Cubic Lu3TiN4 from first principles

This crystal was built from LuN (Fm-3m) by replacing 25% of the Lu by Ti in an ordered pattern.

VASP relaxed the cell in PBEsol, with PBE PAW potentials (N, Ti_sv, Lu), a 520 eV cutoff, Gaussian smearing of 0.1 eV. A copy was also relaxed with the machine-learned potential PET-OMAD-S.

Computing times, on virtual CPUs of a shared server
Method | k-points | One run
PBEsol (VASP) | 8×8×8 | 2.5 min on 1 CPU
LAK (VASP) | 8×8×8 | 8.5 min on 1 CPU
PET-OMAD-S | n/a | under 1 s on 1 CPU
One run is the wall time to compute the 8-atom cell from scratch, at fixed geometry with those k-points, plus any analysis of its bands, orbitals and charges, which differs between methods.

The density of states is a broadened average over interpolated bands, and can be 20% or more from the value at the Fermi level itself. The orbitals' densities at the program's own Fermi level add up to more than the PBEsol density of states. Two such values in three are over 10% too low, and some by half.

The crystal is cubic (Pm-3m). Its primitive cell in extended XYZ format, in Å:
8
Lattice="0 0 4.5884 4.5884 0 0 0 4.5884 0" pbc="T T T"
N 2.294 2.294 2.294
N 0 0 2.294
N 2.294 0 0
N 0 2.294 0
Ti 0 0 0
Lu 2.294 2.294 0
Lu 0 2.294 2.294
Lu 2.294 0 2.294

At 0 K, PBEsol finds no imaginary vibration at the zone centre. Its PBEsol energy of mixing from LuN and TiN in the Fm-3m structure is +106 meV/atom.

Property | PBEsol | PET-OMAD-S
Formation energy (eV/atom) | −1.851 | −1.639
Volume per atom (Å³) | 12.07 | 11.80
Bulk modulus (GPa) | 206 | 192
Density of states within 0.4 eV of E_F (states/eV per atom) | 0.18 | n/a
Shear modulus (GPa) | 166 | 165
Debye temperature from elasticity (K) | 560 | 556

It has no band gap in PBEsol, and the states at the Fermi level are mainly Ti d and N p.